Relaxed structures: Si2GeSn

In strained Si2GeSn, one Sn atom in 8 was replaced by Sb or Bi. All runs used one cell of 32 atoms, in which the atoms and the lattice normal to the strained plane relaxed.

Si2GeSn (P-4m2), under +0.75% of biaxial strain in the (001) plane, relaxed in PBE (Quantum ESPRESSO):
{"group": "P-4m2", "cell": {"a": 4.156, "c": 5.821}, "sites": [["Ge", "1c", 0.5, 0.5, 0.5], ["Si", "2g", 0, 0.5, 0.2682], ["Sn", "1a", 0, 0, 0]]}

Sb substituting for Sn in Si2GeSn (P-4m2), under +0.75% of biaxial strain in the (001) plane, 1 in 8, relaxed in PBE (Quantum ESPRESSO):
{"group": "I-42m", "cell": {"a": 11.756, "c": 11.653}, "sites": [["Ge", "16j", 0.0017, 0.2503, 0.7498], ["Sb", "2a", 0, 0, 0], ["Si", "8i", 0.1253, 0.1253, 0.6342], ["Si", "8i", 0.1265, 0.1265, 0.136], ["Si", "16j", 0.1245, 0.3747, 0.3652], ["Sn", "2b", 0, 0, 0.5], ["Sn", "4c", 0, 0.5, 0], ["Sn", "8i", 0.2497, 0.2497, 0.4985]]}

Bi substituting for Sn in Si2GeSn (P-4m2), under +0.75% of biaxial strain in the (001) plane, 1 in 8, relaxed in PBE (Quantum ESPRESSO):
{"group": "I-42m", "cell": {"a": 11.756, "c": 11.719}, "sites": [["Bi", "2a", 0, 0, 0], ["Ge", "16j", 0.0011, 0.2511, 0.7485], ["Si", "8i", 0.1249, 0.1249, 0.6339], ["Si", "8i", 0.1299, 0.1299, 0.14], ["Si", "16j", 0.1244, 0.3752, 0.8659], ["Sn", "2b", 0, 0, 0.5], ["Sn", "4c", 0, 0.5, 0], ["Sn", "8i", 0.2491, 0.2491, 0.4987]]}
